Relaxed structures: TaMo3CN

In TaMo3CN, every Mo atom was replaced by Ti, V or Nb. Each began in the structure of TaMo3CN, and the atoms and the lattice relaxed within its symmetry.

TaMo3CN (Imm2), relaxed in r2SCAN+SOC:
{"group": "Imm2", "cell": {"a": 4.304, "b": 4.325, "c": 8.003}, "sites": [["C", "2a", 0, 0, 0.5003], ["Mo", "2a", 0, 0, 0.2363], ["Mo", "2a", 0, 0, 0.7612], ["Mo", "2b", 0, 0.5, 0.0114], ["N", "2b", 0, 0.5, 0.751], ["Ta", "2b", 0, 0.5, 0.4897]]}

TaTi3CN (Imm2), relaxed in PBEsol:
{"group": "Imm2", "cell": {"a": 4.151, "b": 4.241, "c": 8.827}, "sites": [["C", "2a", 0, 0, 0.5007], ["N", "2b", 0, 0.5, 0.7516], ["Ta", "2b", 0, 0.5, 0.5161], ["Ti", "2a", 0, 0, 0.2655], ["Ti", "2a", 0, 0, 0.7359], ["Ti", "2b", 0, 0.5, 0.9802]]}

TaTi3CN (Imm2), relaxed in r2SCAN+SOC:
{"group": "Imm2", "cell": {"a": 4.176, "b": 4.258, "c": 8.904}, "sites": [["C", "2a", 0, 0, 0.5008], ["N", "2b", 0, 0.5, 0.7514], ["Ta", "2b", 0, 0.5, 0.5165], ["Ti", "2a", 0, 0, 0.2659], ["Ti", "2a", 0, 0, 0.7355], ["Ti", "2b", 0, 0.5, 0.9799]]}

TaV3CN (Imm2), relaxed in PBEsol:
{"group": "Imm2", "cell": {"a": 3.922, "b": 4.242, "c": 8.348}, "sites": [["C", "2a", 0, 0, 0.5055], ["N", "2b", 0, 0.5, 0.7511], ["Ta", "2b", 0, 0.5, 0.5047], ["V", "2a", 0, 0, 0.2674], ["V", "2a", 0, 0, 0.7421], ["V", "2b", 0, 0.5, 0.9792]]}

TaV3CN (Imm2), relaxed in r2SCAN+SOC:
{"group": "Imm2", "cell": {"a": 3.918, "b": 4.278, "c": 8.44}, "sites": [["C", "2a", 0, 0, 0.5066], ["N", "2b", 0, 0.5, 0.7498], ["Ta", "2b", 0, 0.5, 0.5053], ["V", "2a", 0, 0, 0.2694], ["V", "2a", 0, 0, 0.7425], ["V", "2b", 0, 0.5, 0.9765]]}

TaNb3CN (Imm2), relaxed in PBEsol:
{"group": "Imm2", "cell": {"a": 4.348, "b": 4.381, "c": 8.61}, "sites": [["C", "2a", 0, 0, 0.4995], ["N", "2b", 0, 0.5, 0.7513], ["Nb", "2a", 0, 0, 0.255], ["Nb", "2a", 0, 0, 0.7445], ["Nb", "2b", 0, 0.5, 0.5077], ["Ta", "2b", 0, 0.5, 0.992]]}

TaNb3CN (Imm2), relaxed in r2SCAN+SOC:
{"group": "Imm2", "cell": {"a": 4.369, "b": 4.431, "c": 8.629}, "sites": [["C", "2a", 0, 0, 0.4998], ["N", "2b", 0, 0.5, 0.7515], ["Nb", "2a", 0, 0, 0.2547], ["Nb", "2a", 0, 0, 0.7455], ["Nb", "2b", 0, 0.5, 0.5065], ["Ta", "2b", 0, 0.5, 0.9919]]}

TaV3CN (Imm2), held on the lattice of TaMo3CN, relaxed in r2SCAN:
{"group": "Imm2", "cell": {"a": 4.305, "b": 4.327, "c": 8.001}, "sites": [["C", "2a", 0, 0, 0.502], ["N", "2b", 0, 0.5, 0.7542], ["Ta", "2b", 0, 0.5, 0.5014], ["V", "2a", 0, 0, 0.2575], ["V", "2a", 0, 0, 0.746], ["V", "2b", 0, 0.5, 0.9889]]}

TaV3CN (Imm2), held on the lattice of TaMo3CN, relaxed in PBEsol:
{"group": "Imm2", "cell": {"a": 4.268, "b": 4.3, "c": 7.996}, "sites": [["C", "2a", 0, 0, 0.5018], ["N", "2b", 0, 0.5, 0.7544], ["Ta", "2b", 0, 0.5, 0.5016], ["V", "2a", 0, 0, 0.2578], ["V", "2a", 0, 0, 0.7453], ["V", "2b", 0, 0.5, 0.9891]]}

TaV3CN (Imm2), held on the lattice of TaMo3CN, relaxed in r2SCAN+SOC:
{"group": "Imm2", "cell": {"a": 4.304, "b": 4.325, "c": 8.003}, "sites": [["C", "2a", 0, 0, 0.502], ["N", "2b", 0, 0.5, 0.7541], ["Ta", "2b", 0, 0.5, 0.5015], ["V", "2a", 0, 0, 0.2575], ["V", "2a", 0, 0, 0.746], ["V", "2b", 0, 0.5, 0.9889]]}
